Relaxed structures: NiP2

In NiP2, every Ni atom was replaced by Pd or Pt. Each began in the structure of NiP2, and the atoms and the lattice relaxed within its symmetry.

PtP2 (C2/c), held on the lattice of NiP2, relaxed in r2SCAN (VASP):
{"group": "C2/c", "cell": {"a": 6.461, "b": 5.568, "c": 5.591, "beta": 119.15}, "sites": [["P", "8f", 0.1884, 0.3746, 0.8369], ["Pt", "4d", 0.25, 0.25, 0.5]]}

PtP2 (C2/c), held on the lattice of NiP2, relaxed in PBEsol (GPAW):
{"group": "C2/c", "cell": {"a": 6.332, "b": 5.574, "c": 5.584, "beta": 119.73}, "sites": [["P", "8f", 0.1935, 0.3762, 0.8389], ["Pt", "4d", 0.25, 0.25, 0.5]]}
